Relaxed structures: CoAl

One point defect at a time was put into CoAl: Al vacancy; Co vacancy; Al-on-Co antisite. The perfect cell has 32 atoms. Its lattice was held, and the atoms relaxed.

A neutral Al-on-Co antisite in CoAl (Pm-3m), 32-atom cell, spin-polarized, relaxed in PBE (VASP):
{"group": "Fm-3m", "cell": {"a": 11.405}, "sites": [["Al", "4b", 0, 0, 0.5], ["Al", "32f", 0.1238, 0.1238, 0.1238], ["Al", "32f", 0.1295, 0.1295, 0.3705], ["Co", "4a", 0, 0, 0], ["Co", "8c", 0.25, 0.25, 0.25], ["Co", "24d", 0, 0.25, 0.25], ["Co", "24e", 0, 0, 0.2535]]}
